Relaxed structures: W5Ge2Si8

The amount of Nb in W5Ge2Si8 was varied, by putting it in place of one W atom (site 5 of 5) in cells of 30 and 15 atoms. In each cell the atoms and the lattice relaxed.

W5Ge2Si8 (I4mm), relaxed in TPSS (VASP):
{"group": "I4mm", "cell": {"a": 3.228, "c": 39.606}, "sites": [["Ge", "2a", 0, 0, 0.0673], ["Ge", "2a", 0, 0, 0.8667], ["Si", "2a", 0, 0, 0.1345], ["Si", "2a", 0, 0, 0.2661], ["Si", "2a", 0, 0, 0.3313], ["Si", "2a", 0, 0, 0.4666], ["Si", "2a", 0, 0, 0.5319], ["Si", "2a", 0, 0, 0.6674], ["Si", "2a", 0, 0, 0.7329], ["Si", "2a", 0, 0, 0.9338], ["W", "2a", 0, 0, 0.2004], ["W", "2a", 0, 0, 0.4011], ["W", "2a", 0, 0, 0.6017], ["W", "2a", 0, 0, 0.7989], ["W", "2a", 0, 0, 0.9996]]}

Nb substituting for W (site 5 of 5) in W5Ge2Si8 (I4mm), 10% Nb, relaxed in PBEsol (VASP):
30
Lattice="-3.2275 3.2275 0 -3.2275 -3.2275 0 1.6137 1.6137 19.8356" pbc="T T T"
Si -1.614 -1.614 1.302
Si -1.614 1.614 1.305
Si -3.228 0 2.61
Si 0 0 2.61
W -1.614 -1.614 3.917
Nb -1.614 1.614 3.943
Ge -3.228 0 5.305
Ge 0 0 5.305
Si -1.614 -1.614 6.714
Si -1.614 1.614 6.705
W -3.228 0 8.007
W 0 0 8.007
Si -1.614 -1.614 9.292
Si -1.614 1.614 9.29
Si -3.228 0 10.611
Si 0 0 10.61
W -1.614 -1.614 11.899
W -1.614 1.614 11.899
Si -3.228 0 13.195
Si 0 0 13.195
Si -1.614 -1.614 14.506
Si -1.614 1.614 14.505
W -3.228 0 15.794
W 0 0 15.795
Ge -1.614 -1.614 17.149
Ge -1.614 1.614 17.149
Si -3.228 0 18.554
Si 0 0 18.551
W -1.614 -1.614 19.822
W -1.614 1.614 19.822

Nb substituting for W (site 5 of 5) in W5Ge2Si8 (I4mm), 20% Nb, relaxed in PBEsol (VASP):
15
Lattice="0 -3.2302 0 -3.2302 0 0 1.6151 -1.6151 -19.9415" pbc="T T T"
Si 0 -3.23 -18.658
Si -1.615 -1.615 -17.348
Nb 0 -3.23 -15.985
Ge -1.615 -1.615 -14.578
Si 0 -3.23 -13.172
W -1.615 -1.615 -11.86
Si 0 -3.23 -10.582
Si -1.615 -1.615 -9.263
W 0 -3.23 -7.967
Si -1.615 -1.615 -6.671
Si 0 -3.23 -5.361
W -1.615 -1.615 -4.073
Ge 0 -3.23 -2.715
Si -1.615 -1.615 -1.31
W 0 -3.23 -0.046

Nb substituting for W (site 5 of 5) in W5Ge2Si8 (I4mm), 20% Nb, relaxed in TPSS (VASP):
15
Lattice="0 -3.2329 0 -3.2329 0 0 1.6165 -1.6165 -20.0101" pbc="T T T"
Si 0 -3.233 -18.72
Si -1.616 -1.616 -17.416
Nb 0 -3.233 -16.044
Ge -1.616 -1.616 -14.623
Si 0 -3.233 -13.214
W -1.616 -1.616 -11.898
Si 0 -3.233 -10.612
Si -1.616 -1.616 -9.298
W 0 -3.233 -7.995
Si -1.616 -1.616 -6.691
Si 0 -3.233 -5.386
W -1.616 -1.616 -4.091
Ge 0 -3.233 -2.721
Si -1.616 -1.616 -1.316
W 0 -3.233 -0.046
